Relaxed structures: CaV2O6

Biaxial strain was applied to CaV2O6 in the (001) plane. Positive strain is tensile. The atoms and the rest of the lattice relaxed, so that the only stress is the imposed one.

CaV2O6 (C2/m), relaxed in PBEsol (our DFT code):
{"group": "C2/m", "cell": {"a": 10.55, "b": 3.615, "c": 7.166, "beta": 101.41}, "sites": [["Ca", "2a", 0, 0, 0], ["O", "4i", 0.1167, 0, 0.7586], ["O", "4i", 0.1237, 0.5, 0.1405], ["O", "4i", 0.2383, 0, 0.3964], ["V", "4i", 0.2494, 0, 0.6762]]}

CaV2O6 (C2/m), relaxed in LDA (CP2K):
{"group": "C2/m", "cell": {"a": 9.619, "b": 3.594, "c": 7.055, "beta": 104.85}, "sites": [["Ca", "2a", 0, 0, 0], ["O", "4i", 0.0697, 0, 0.7145], ["O", "4i", 0.1483, 0.5, 0.1195], ["O", "4i", 0.2438, 0.5, 0.5999], ["V", "4i", 0.226, 0, 0.6668]]}

CaV2O6 (C2/m), -1.5% biaxial strain in the (001) plane, relaxed in r2SCAN (our DFT code) (doubtful: two programs disagree under PBEsol):
{"group": "C2/m", "cell": {"a": 9.964, "b": 3.581, "c": 7.219, "beta": 103.08}, "sites": [["Ca", "2a", 0, 0, 0], ["O", "4i", 0.0855, 0, 0.7255], ["O", "4i", 0.1431, 0.5, 0.1251], ["O", "4i", 0.2448, 0, 0.3973], ["V", "4i", 0.2348, 0, 0.6717]]}

CaV2O6 (C2/m), -1.5% biaxial strain in the (001) plane, relaxed in PBEsol (our DFT code) (doubtful: two programs disagree under PBEsol):
{"group": "C2/m", "cell": {"a": 10.393, "b": 3.561, "c": 7.238, "beta": 101.25}, "sites": [["Ca", "2a", 0, 0, 0], ["O", "4i", 0.1092, 0, 0.75], ["O", "4i", 0.1291, 0.5, 0.1352], ["O", "4i", 0.2356, 0, 0.3968], ["V", "4i", 0.2471, 0, 0.6765]]}

CaV2O6 (C2/m), -3% biaxial strain in the (001) plane, relaxed in r2SCAN (our DFT code) (doubtful: two programs disagree under PBEsol):
{"group": "C2/m", "cell": {"a": 9.809, "b": 3.526, "c": 7.311, "beta": 102.25}, "sites": [["Ca", "2a", 0, 0, 0], ["O", "4i", 0.0824, 0, 0.7238], ["O", "4i", 0.1456, 0.5, 0.1243], ["O", "4i", 0.24, 0, 0.3969], ["V", "4i", 0.2352, 0, 0.6729]]}

CaV2O6 (C2/m), -3% biaxial strain in the (001) plane, relaxed in PBEsol (our DFT code) (doubtful: two programs disagree under PBEsol):
{"group": "C2/m", "cell": {"a": 10.233, "b": 3.506, "c": 7.31, "beta": 100.69}, "sites": [["Ca", "2a", 0, 0, 0], ["O", "4i", 0.1038, 0, 0.7439], ["O", "4i", 0.1334, 0.5, 0.1311], ["O", "4i", 0.2301, 0, 0.3968], ["V", "4i", 0.2464, 0, 0.6772]]}

CaV2O6 (C2/m), -4.5% biaxial strain in the (001) plane, relaxed in r2SCAN (our DFT code) (doubtful: two programs disagree under PBEsol):
{"group": "C2/m", "cell": {"a": 9.654, "b": 3.472, "c": 7.417, "beta": 100.96}, "sites": [["Ca", "2a", 0, 0, 0], ["O", "4i", 0.0815, 0, 0.7236], ["O", "4i", 0.1469, 0.5, 0.124], ["O", "4i", 0.2318, 0, 0.3962], ["V", "4i", 0.2378, 0, 0.6746]]}

CaV2O6 (C2/m), -4.5% biaxial strain in the (001) plane, relaxed in PBEsol (our DFT code) (doubtful: two programs disagree under PBEsol):
{"group": "C2/m", "cell": {"a": 10.075, "b": 3.452, "c": 7.393, "beta": 99.75}, "sites": [["Ca", "2a", 0, 0, 0], ["O", "4i", 0.1008, 0, 0.7404], ["O", "4i", 0.1361, 0.5, 0.1289], ["O", "4i", 0.223, 0, 0.397], ["V", "4i", 0.2475, 0, 0.6781]]}

CaV2O6 (C2/m), -4.5% biaxial strain in the (001) plane, other dimensions held, relaxed in r2SCAN (our DFT code) (doubtful: two programs disagree under PBEsol):
{"group": "C2/m", "cell": {"a": 9.661, "b": 3.472, "c": 7.12, "beta": 102.99}, "sites": [["Ca", "2a", 0, 0, 0], ["O", "4i", 0.0712, 0, 0.7133], ["O", "4i", 0.1544, 0.5, 0.1099], ["O", "4i", 0.2383, 0, 0.3932], ["V", "4i", 0.2301, 0, 0.6753]]}

CaV2O6 (C2/m), -4.5% biaxial strain in the (001) plane, other dimensions held, relaxed in PBEsol (our DFT code) (doubtful: two programs disagree under PBEsol):
{"group": "C2/m", "cell": {"a": 10.077, "b": 3.452, "c": 7.154, "beta": 100.93}, "sites": [["Ca", "2a", 0, 0, 0], ["O", "4i", 0.0919, 0, 0.7301], ["O", "4i", 0.1441, 0.5, 0.1148], ["O", "4i", 0.2249, 0, 0.3927], ["V", "4i", 0.242, 0, 0.6799]]}

CaV2O6 (C2/m), -4.5% biaxial strain in the (001) plane, other dimensions held, relaxed in LDA (CP2K):
{"group": "C2/m", "cell": {"a": 9.172, "b": 3.432, "c": 7.038, "beta": 104.57}, "sites": [["Ca", "2a", 0, 0, 0], ["O", "4i", 0.0344, 0, 0.7013], ["O", "4i", 0.1703, 0.5, 0.1263], ["O", "4i", 0.2018, 0.5, 0.5692], ["V", "4i", 0.2014, 0, 0.6574]]}
